Relaxed structures: Te2GeO6

Films of Te2GeO6 with (010) faces were cut to different thicknesses. Each has the bulk's composition, and bare surfaces. The in-plane lattice was held at the bulk's, and all atoms relaxed.

The (010) surface of Te2GeO6 (P21/c), 13.7 Å film, relaxed in PBEsol (VASP):
36
Lattice="5.2433 -0.0001 0 -0.2046 7.3534 0 0 0 26.3486" pbc="T T F"
O 0.919 2.851 6.831
O 3.575 3.755 7.144
Te 2.473 2.268 7.738
O 0.841 5.35 7.928
Ge -0.067 3.814 8.157
O 4.682 2.014 8.796
Te 2.581 5.375 8.952
O 1.816 3.391 9.224
O 4.227 4.43 9.635
O 1.56 0.733 9.959
O 4.141 0.004 10.485
Te -0.029 1.603 10.593
O 1.959 5.605 10.775
Ge 2.31 7.314 11.45
O 2.837 1.71 12.101
Te 4.858 5.711 12.422
O 0.688 7.335 12.446
O 3.251 6.592 12.942
O 0.732 2.916 13.406
Te 2.339 2.035 13.926
O 3.411 3.659 13.903
O 0.113 5.387 14.248
Ge 5.034 3.637 14.898
O 4.683 1.928 15.573
Te 2.49 5.279 15.755
O 1.417 3.68 15.863
O 4.08 4.409 16.389
O 1.708 0.753 16.714
O 4.336 7.068 17.124
Te 0.062 1.699 17.397
O 1.958 5.691 17.552
Ge 2.657 0.137 18.192
O 3.565 1.674 18.421
Te 4.992 5.945 18.611
O 1.056 0.078 19.204
O 3.438 6.528 19.518
